Relaxed structures: Cs2Mn3Se4

In Cs2Mn3Se4, one Mn atom in 12 (site 1 of 2) was replaced by Fe or Bi. All runs used one cell of 36 atoms, in which the atoms and the lattice relaxed.

Cs2Mn3Se4 (Ibam), spin-polarized, not the ground state, relaxed in HSE06:
{"group": "Ibam", "cell": {"a": 6.349, "b": 12.161, "c": 14.798}, "sites": [["Cs", "8j", 0.2348, 0.3795, 0.5], ["Mn", "4a", 0, 0, 0.25], ["Mn", "8g", 0, 0.2727, 0.25], ["Se", "16k", 0.2188, 0.1341, 0.3485]]}

Fe substituting for Mn (site 1 of 2) in Cs2Mn3Se4 (Ibam), 1 in 12, spin-polarized, not the ground state, relaxed in r2SCAN:
36
Lattice="-3.1422 6.0184 -7.3398 3.1422 -6.0184 -7.3398 -12.5692 -0.0003 0" pbc="T T T"
Se -4.91 -1.62 -12.456
Se -7.659 1.619 -12.456
Se -11.165 -1.62 -12.447
Se -1.405 1.62 -12.447
Mn -9.427 -2.841 -11.014
Mn -3.143 -2.749 -11.006
Mn -6.285 0 -11.003
Mn 0 0 -11.016
Mn -9.426 2.749 -11.006
Mn -3.143 2.841 -11.014
Se -7.691 -1.622 -9.577
Se -1.374 -1.618 -9.56
Se -11.196 1.617 -9.56
Se -4.878 1.622 -9.577
Cs -10.892 -1.46 -7.367
Cs -1.677 1.46 -7.367
Cs -7.755 -4.578 -7.333
Cs -1.464 -4.567 -7.31
Cs -4.611 -1.432 -7.349
Cs -7.959 1.432 -7.349
Cs -11.105 4.567 -7.31
Cs -4.815 4.578 -7.333
Se -7.664 -1.603 -5.127
Se -1.399 -1.514 -5.101
Se -11.17 1.514 -5.101
Se -4.905 1.602 -5.127
Mn -9.432 -2.727 -3.677
Mn -3.138 -2.724 -3.662
Mn -6.285 0 -3.664
Fe 0 0 -3.675
Mn -9.431 2.724 -3.662
Mn -3.138 2.727 -3.677
Se -4.903 -1.602 -2.205
Se -11.173 -1.516 -2.246
Se -1.397 1.515 -2.246
Se -7.666 1.602 -2.205

Fe substituting for Mn (site 1 of 2) in Cs2Mn3Se4 (Ibam), 1 in 12, spin-polarized, not the ground state, relaxed in PBEsol (doubtful: it relaxed to a cell whose proportions differ from the given one's by over 8%):
36
Lattice="-3.0693 5.9218 -7.1318 3.0693 -5.9218 -7.1318 -12.2786 -0.0007 0" pbc="T T T"
Se -10.88 -1.591 -12.087
Se -4.787 -1.587 -12.122
Se -7.492 1.586 -12.122
Se -1.398 1.591 -12.087
Mn -9.208 -2.917 -10.704
Mn -3.071 -2.731 -10.693
Mn -6.139 0 -10.687
Mn 0 0 -10.71
Mn -9.207 2.73 -10.693
Mn -3.07 2.916 -10.704
Se -7.539 -1.596 -9.313
Se -1.353 -1.582 -9.272
Se -10.925 1.581 -9.272
Se -4.74 1.595 -9.313
Cs -10.639 -1.462 -7.171
Cs -4.513 -1.408 -7.152
Cs -7.765 1.407 -7.152
Cs -1.639 1.461 -7.171
Cs -7.587 -4.493 -7.119
Cs -1.425 -4.482 -7.083
Cs -10.853 4.481 -7.083
Cs -4.692 4.492 -7.119
Se -7.506 -1.566 -4.986
Se -1.387 -1.449 -4.997
Se -10.892 1.448 -4.997
Se -4.772 1.565 -4.986
Mn -3.04 -2.692 -3.583
Mn -6.139 0 -3.553
Fe 0 0 -3.576
Mn -9.238 2.691 -3.583
Mn -9.239 -2.7 -3.55
Mn -3.04 2.699 -3.55
Se -4.769 -1.569 -2.13
Se -10.895 -1.448 -2.149
Se -1.383 1.447 -2.149
Se -7.51 1.569 -2.13

Fe substituting for Mn (site 1 of 2) in Cs2Mn3Se4 (Ibam), 1 in 12, spin-polarized, not the ground state, relaxed in HSE06:
36
Lattice="-3.1756 6.0514 -7.3999 3.1756 -6.0514 -7.3999 -12.7009 0.0007 0" pbc="T T T"
Se -11.296 -1.63 -12.554
Se -4.969 -1.632 -12.554
Se -7.732 1.633 -12.554
Se -1.405 1.631 -12.554
Mn -9.525 -2.808 -11.102
Mn -3.175 -2.752 -11.098
Mn -6.35 0 -11.093
Mn 0 0 -11.106
Mn -9.526 2.752 -11.098
Mn -3.175 2.808 -11.102
Se -7.756 -1.631 -9.648
Se -1.379 -1.632 -9.642
Se -11.322 1.633 -9.642
Se -4.945 1.632 -9.648
Cs -7.851 -4.596 -7.404
Cs -1.495 -4.587 -7.378
Cs -11.024 -1.466 -7.415
Cs -4.672 -1.453 -7.403
Cs -8.029 1.454 -7.403
Cs -1.677 1.467 -7.415
Cs -11.206 4.587 -7.378
Cs -4.85 4.597 -7.404
Se -7.733 -1.621 -5.169
Se -4.968 1.622 -5.169
Se -1.4 -1.558 -5.133
Se -11.3 1.559 -5.133
Mn -9.527 -2.736 -3.712
Mn -3.174 -2.736 -3.688
Mn -6.35 0 -3.697
Fe 0 0 -3.704
Mn -9.527 2.736 -3.688
Mn -3.174 2.737 -3.712
Se -11.301 -1.558 -2.272
Se -1.4 1.558 -2.272
Se -4.966 -1.62 -2.227
Se -7.735 1.621 -2.227

Bi substituting for Mn (site 1 of 2) in Cs2Mn3Se4 (Ibam), 1 in 12, spin-polarized, not the ground state, relaxed in r2SCAN:
36
Lattice="-3.1596 6.2361 -7.2695 3.1596 -6.2361 -7.2695 -12.6452 -0.0033 0" pbc="T T T"
Se -11.26 -1.611 -12.42
Se -1.385 1.608 -12.42
Se -4.882 -1.589 -12.31
Se -7.764 1.586 -12.31
Mn -3.161 -2.85 -10.904
Mn -9.488 -2.684 -10.908
Mn -6.323 -0.002 -10.872
Mn 0 0 -10.942
Mn -3.157 2.68 -10.908
Mn -9.484 2.847 -10.904
Se 1.634 -4.23 -9.451
Se -1.439 -1.587 -9.499
Se -11.206 1.583 -9.499
Se -14.28 4.227 -9.451
Se -7.718 -1.604 -9.403
Se -4.927 1.601 -9.403
Cs -1.487 -4.786 -7.361
Cs -11.159 4.783 -7.361
Cs -7.796 -4.725 -7.296
Cs -4.849 4.722 -7.296
Cs -4.639 -1.538 -7.223
Cs -10.972 -1.412 -7.187
Cs -1.673 1.409 -7.187
Cs -8.006 1.535 -7.223
Se -1.524 -1.984 -5.076
Se -11.121 1.981 -5.076
Se -7.709 -1.683 -5.047
Se -4.936 1.68 -5.047
Mn -9.428 -3.027 -3.708
Mn -3.217 3.024 -3.708
Mn -3.216 -3.027 -3.566
Mn -6.323 -0.002 -3.645
Bi 0 0 -3.607
Mn -9.43 3.024 -3.566
Se -4.936 -1.681 -2.229
Se -7.709 1.678 -2.229

Bi substituting for Mn (site 1 of 2) in Cs2Mn3Se4 (Ibam), 1 in 12, spin-polarized, not the ground state, relaxed in PBEsol (doubtful: it relaxed to a cell whose proportions differ from the given one's by over 8%):
36
Lattice="-3.0804 6.1014 -7.126 3.0804 -6.1014 -7.126 -12.3385 -0.0085 0" pbc="T T T"
Se -10.971 -1.591 -12.172
Se -1.368 1.582 -12.172
Se -4.77 -1.58 -12.093
Se -7.568 1.571 -12.093
Mn -3.084 -2.817 -10.684
Mn -9.259 -2.706 -10.696
Mn -6.169 -0.004 -10.669
Mn 0 0 -10.711
Mn -3.079 2.698 -10.696
Mn -9.254 2.809 -10.684
Se -1.394 -1.58 -9.281
Se -10.944 1.572 -9.281
Se 1.612 -4.19 -9.176
Se -7.552 -1.58 -9.223
Se -4.786 1.571 -9.223
Se -13.95 4.182 -9.176
Cs -1.472 -4.697 -7.212
Cs -10.867 4.689 -7.212
Cs -7.594 -4.605 -7.092
Cs -4.554 -1.511 -7.108
Cs -10.682 -1.39 -7.08
Cs -1.656 1.382 -7.08
Cs -7.784 1.502 -7.108
Cs -4.745 4.597 -7.092
Se -1.477 -1.901 -5.067
Se -10.862 1.893 -5.067
Se -7.552 -1.627 -4.959
Se -4.786 1.618 -4.959
Mn -9.235 -2.936 -3.611
Mn -6.169 -0.004 -3.57
Mn -3.104 2.928 -3.611
Mn -3.108 -2.936 -3.519
Bi 0 0 -3.549
Mn -9.23 2.928 -3.519
Se -4.789 -1.629 -2.17
Se -7.55 1.621 -2.17
